Computed properties of Li2GeSeS2 (Cc)

This crystal was built from Cu2GeS3 (Cc) by replacing Cu by Li, then replacing 33.3% of the S by Se in an ordered pattern.

PBE: plane-wave DFT (GPAW), gave the structure
PET-MAD-S 1.6: machine-learned potential, relaxed for itself
r2SCAN: meta-GGA DFT (our DFT code), at the PBE geometry

Computing times, on virtual CPUs of a shared Intel Xeon (Granite Rapids) server
Method | k-points | One run
PBE (GPAW) | 4×4×4 | 88 s on 2 CPUs
r2SCAN (our DFT code) | 4×4×4 | not given
PET-MAD-S 1.6 | n/a | under 1 s on 1 CPU
One run is the wall time to compute the 12-atom cell from scratch, at fixed geometry with those k-points, plus any analysis of its bands, orbitals and charges, which differs between methods.

The formation energy's elemental references include the S8 molecule.

{"space_group": "Cc (No. 9)", "abc_angstrom": [6.729, 12.323, 6.558], "angles": [90, 103.97, 90], "sites": [["Se", "4a", 0.4994, 0.2375, 0.0158], ["S", "4a", 0.0182, 0.0794, 0.0404], ["S", "4a", 0.4883, 0.0693, 0.4805], ["Li", "4a", 0.3873, 0.4153, 0.1595], ["Li", "4a", 0.3867, 0.2483, 0.6232], ["Ge", "4a", 0.3541, 0.0809, 0.1157]]}

Ge has 3 S at 2.19 to 2.35 and 1 Se at 2.33 Å.

At 0 K, PET-MAD-S 1.6 finds no imaginary vibration at the zone centre. Its PBE energy of mixing from Li2GeS3 and Li2GeSe3 in the Cc structure is +11 meV/atom.

Band gap (eV): PBE gives 1.91, r2SCAN gives 2.28
Formation energy (eV/atom): PBE gives −0.861, PET-MAD-S 1.6 gives −0.999
Volume per atom (Å³): PBE gives 21.99, PET-MAD-S 1.6 gives 21.41
Bulk modulus (GPa): PET-MAD-S 1.6 gives 34
Harmonic-mean hole mass (m_e): PBE gives 1.36

In PBE the gap is nearly direct; the valence edge is mainly Se p.